Relaxed structures: Hf3O

Films of Hf3O with (11-20) faces were cut to different thicknesses. Each has the bulk's composition, and bare surfaces. The in-plane lattice was held at the bulk's, and all atoms relaxed.

The (11-20) surface of Hf3O (P6322), 5.5 Å film, relaxed in r2SCAN:
16
Lattice="9.648 0 0 0 5.0996 0 0 0 17.616" pbc="T T F"
Hf 0 2.55 6.651
Hf 6.074 1.892 6.861
Hf 3.574 3.208 6.861
O 1.895 1.901 7.165
O 7.753 3.199 7.165
Hf 0 0 8.118
Hf 3.195 0.494 8.402
Hf 6.453 4.605 8.402
Hf 8.019 2.055 9.214
Hf 1.629 3.044 9.214
Hf 4.824 2.55 9.498
O 6.719 0.649 10.451
O 2.929 4.45 10.451
Hf 1.25 0.658 10.755
Hf 8.398 4.442 10.755
Hf 4.824 0 10.965

The (11-20) surface of Hf3O (P6322), 5.5 Å film, relaxed in PBEsol:
16
Lattice="9.5634 0 0 0 5.0785 0 0 0 17.616" pbc="T T F"
Hf 0 2.539 6.656
Hf 6.033 1.891 6.87
Hf 3.531 3.188 6.87
O 1.865 1.856 7.191
O 7.698 3.223 7.191
Hf 0 0 8.136
Hf 3.178 0.472 8.404
Hf 6.385 4.606 8.404
Hf 7.96 2.067 9.212
Hf 1.604 3.012 9.212
Hf 4.782 2.539 9.48
O 6.647 0.683 10.425
O 2.917 4.395 10.425
Hf 1.251 0.649 10.746
Hf 8.313 4.43 10.746
Hf 4.782 0 10.96

The (11-20) surface of Hf3O (P6322), 8.3 Å film, relaxed in r2SCAN:
24
Lattice="9.648 0 0 0 5.0996 0 0 0 20.3762" pbc="T T F"
Hf 6.346 2.367 6.681
Hf 0 2.55 6.679
Hf 3.302 2.732 6.681
O 1.655 1.374 7.306
O 7.993 3.726 7.306
Hf 0 0 8.124
Hf 3.156 0.067 8.36
Hf 6.492 5.032 8.36
Hf 4.824 2.55 9.259
Hf 8.042 2.537 9.259
Hf 1.606 2.562 9.259
O 6.454 1.275 10.188
O 3.194 3.825 10.188
Hf 4.824 0 11.117
Hf 8.042 0.013 11.118
Hf 1.606 5.087 11.118
Hf 3.156 2.482 12.017
Hf 6.492 2.617 12.017
Hf 0 2.55 12.252
O 1.655 1.176 13.071
O 7.993 3.924 13.071
Hf 0 0 13.697
Hf 6.346 0.183 13.695
Hf 3.302 4.917 13.695

The (11-20) surface of Hf3O (P6322), 8.3 Å film, relaxed in PBEsol:
24
Lattice="9.5634 0 0 0 5.0785 0 0 0 20.3762" pbc="T T F"
Hf 6.308 2.365 6.725
Hf 0 2.539 6.71
Hf 3.256 2.714 6.725
O 1.64 1.341 7.333
O 7.924 3.738 7.333
Hf 0 0 8.15
Hf 3.123 0.06 8.374
Hf 6.44 5.018 8.374
Hf 1.585 2.548 9.278
Hf 4.782 2.539 9.265
Hf 7.978 2.53 9.278
O 6.389 1.27 10.188
O 3.174 3.809 10.188
Hf 4.782 0 11.111
Hf 7.978 0.009 11.098
Hf 1.585 5.069 11.098
Hf 3.123 2.479 12.002
Hf 6.44 2.599 12.002
Hf 0 2.539 12.226
O 1.64 1.198 13.043
O 7.924 3.88 13.043
Hf 0 0 13.666
Hf 6.308 0.174 13.651
Hf 3.256 4.904 13.651

The (11-20) surface of Hf3O (P6322), 11.0 Å film, relaxed in r2SCAN:
32
Lattice="9.648 0 0 0 5.0996 0 0 0 23.1363" pbc="T T F"
Hf 6.339 2.336 6.679
Hf 0 2.55 6.674
Hf 3.309 2.764 6.679
O 1.654 1.398 7.291
O 7.994 3.702 7.291
Hf 0 0 8.164
Hf 3.171 0.097 8.329
Hf 6.476 5.003 8.329
Hf 4.824 2.55 9.244
Hf 8.018 2.48 9.228
Hf 1.63 2.619 9.228
O 6.447 1.229 10.194
O 3.201 3.87 10.194
Hf 4.824 0 11.052
Hf 1.625 0.065 11.089
Hf 8.023 5.034 11.089
Hf 6.449 2.484 12.047
Hf 3.199 2.615 12.047
Hf 0 2.55 12.084
O 1.623 1.321 12.942
O 8.025 3.779 12.942
Hf 0 0 13.892
Hf 3.194 0.069 13.908
Hf 6.454 5.03 13.908
Hf 7.995 2.453 14.807
Hf 1.652 2.647 14.807
Hf 4.824 2.55 14.973
O 6.478 1.152 15.845
O 3.17 3.947 15.845
Hf 4.824 0 16.462
Hf 1.515 0.214 16.457
Hf 8.133 4.886 16.457

The (11-20) surface of Hf3O (P6322), 11.0 Å film, relaxed in PBEsol:
32
Lattice="9.5634 0 0 0 5.0785 0 0 0 23.1363" pbc="T T F"
Hf 6.302 2.334 6.736
Hf 0 2.539 6.715
Hf 3.262 2.745 6.736
O 1.635 1.36 7.33
O 7.928 3.718 7.33
Hf 0 0 8.191
Hf 3.136 0.088 8.361
Hf 6.428 4.991 8.361
Hf 4.782 2.539 9.264
Hf 7.957 2.482 9.262
Hf 1.606 2.596 9.262
O 6.386 1.231 10.201
O 3.177 3.847 10.201
Hf 4.782 0 11.059
Hf 1.608 0.056 11.095
Hf 7.956 5.022 11.095
Hf 6.389 2.483 12.041
Hf 3.174 2.596 12.041
Hf 0 2.539 12.078
O 1.605 1.308 12.935
O 7.959 3.771 12.935
Hf 0 0 13.872
Hf 3.176 0.057 13.874
Hf 6.388 5.022 13.874
Hf 7.917 2.452 14.775
Hf 1.646 2.627 14.775
Hf 4.782 2.539 14.946
O 6.417 1.179 15.806
O 3.146 3.9 15.806
Hf 4.782 0 16.422
Hf 1.52 0.205 16.4
Hf 8.043 4.873 16.4

The (11-20) surface of Hf3O (P6322), 13.8 Å film, relaxed in r2SCAN:
40
Lattice="9.648 0 0 0 5.0996 0 0 0 25.8965" pbc="T T F"
Hf 0 2.55 6.646
Hf 6.333 2.334 6.67
Hf 3.315 2.766 6.67
O 1.662 1.399 7.268
O 7.986 3.701 7.268
Hf 0 0 8.113
Hf 3.175 0.1 8.335
Hf 6.473 4.999 8.335
Hf 4.824 2.55 9.243
Hf 8.035 2.486 9.206
Hf 1.613 2.614 9.206
O 6.449 1.237 10.185
O 3.198 3.862 10.185
Hf 4.824 0 11.09
Hf 1.605 0.051 11.06
Hf 8.043 5.048 11.06
Hf 6.476 2.539 12.006
Hf 3.172 2.561 12.006
Hf 0 2.55 12.071
O 1.601 1.275 12.948
O 8.047 3.825 12.948
Hf 0 0 13.825
Hf 6.476 0.011 13.891
Hf 3.172 5.088 13.891
Hf 1.605 2.499 14.836
Hf 4.824 2.55 14.806
Hf 8.043 2.601 14.836
O 6.449 1.313 15.712
O 3.198 3.787 15.712
Hf 4.824 0 16.653
Hf 8.035 0.064 16.69
Hf 1.613 5.036 16.69
Hf 3.175 2.45 17.562
Hf 6.473 2.65 17.562
Hf 0 2.55 17.784
O 1.662 1.151 18.628
O 7.986 3.948 18.628
Hf 6.333 0.216 19.227
Hf 3.315 4.883 19.227
Hf 0 0 19.25

The (11-20) surface of Hf3O (P6322), 13.8 Å film, relaxed in PBEsol:
40
Lattice="9.5634 0 0 0 5.0785 0 0 0 25.8965" pbc="T T F"
Hf 6.296 2.33 6.737
Hf 0 2.539 6.7
Hf 3.268 2.748 6.737
O 1.644 1.364 7.319
O 7.92 3.714 7.319
Hf 0 0 8.159
Hf 3.138 0.092 8.375
Hf 6.425 4.986 8.375
Hf 4.782 2.539 9.273
Hf 7.97 2.485 9.252
Hf 1.593 2.593 9.252
O 6.386 1.236 10.204
O 3.178 3.842 10.204
Hf 1.588 0.044 11.08
Hf 4.782 0 11.104
Hf 7.976 5.034 11.08
Hf 6.417 2.527 12.016
Hf 3.147 2.552 12.016
Hf 0 2.539 12.077
O 1.592 1.27 12.948
O 7.971 3.809 12.948
Hf 0 0 13.819
Hf 6.417 0.012 13.88
Hf 3.147 5.066 13.88
Hf 1.588 2.495 14.817
Hf 4.782 2.539 14.793
Hf 7.976 2.584 14.817
O 6.386 1.303 15.692
O 3.178 3.775 15.692
Hf 4.782 0 16.623
Hf 7.97 0.054 16.644
Hf 1.593 5.024 16.644
Hf 3.138 2.447 17.521
Hf 6.425 2.632 17.521
Hf 0 2.539 17.738
O 1.644 1.175 18.578
O 7.92 3.904 18.578
Hf 0 0 19.197
Hf 6.296 0.209 19.159
Hf 3.268 4.87 19.159
